NbMo2Al12 (Cm)

NbMo2Al12 was built from MoAl4 (Cm) by replacing 33.3% of the Mo by Nb in an ordered pattern.

The geometry is from r2SCAN (VASP, 450 eV cutoff) under symmetry constraints. Values from the machine-learned potential SevenNet-l3i5 follow a separate relaxation.

Computing times, on virtual CPUs of a shared Intel Xeon server
Method | k-points | One run
r2SCAN (VASP) | 7×7×7 | not given
r2SCAN (GPAW) | 7×7×7 | 8.5 min on 8 CPUs
mBEEF (VASP) | 7×7×7 | not given
SevenNet-l3i5 | n/a | 1.1 s on 1 CPU
One run is the wall time to compute the 15-atom cell from scratch, at fixed geometry with those k-points, plus any analysis of its bands, orbitals and charges, which differs between methods.

The density of states is a broadened average over interpolated bands, and can be 20% or more from the value at the Fermi level itself.

The crystal is monoclinic (Cm). Its primitive cell in POSCAR format:
NbMo2Al12
1.0
2.6279 -8.9151 0.014
2.6279 8.9151 0.014
-0.8768 0 5.1327
Al Nb Mo
12 1 2
Direct
0.4639 0.4639 0.8214
0.8366 0.8366 0.4713
0.0476 0.2885 0.7665
0.2885 0.0476 0.7665
0.0625 0.5277 0.4166
0.5277 0.0625 0.4166
0.9573 0.6993 0.1987
0.6993 0.9573 0.1987
0.267 0.421 0.2908
0.421 0.267 0.2908
0.2149 0.7116 0.9259
0.7116 0.2149 0.9259
0.9797 0.9797 0.9886
0.7936 0.5222 0.6712
0.5222 0.7936 0.6712

At 0 K, SevenNet-l3i5 finds no imaginary vibration in a supercell of 30 atoms. Its r2SCAN energy of mixing from MoAl4 and NbAl4 in the Cm structure is +18 meV/atom.

Method | Formation energy (eV/atom) | Volume per atom (Å³) | Bulk modulus (GPa) | Density of states within 0.4 eV of E_F (states/eV per atom)
r2SCAN | −0.227 | 16.05 | n/a | 0.39
SevenNet-l3i5 | −0.291 | 16.35 | 106 | n/a

It has no band gap in r2SCAN, and the states at the Fermi level are mainly Mo d and Nb d.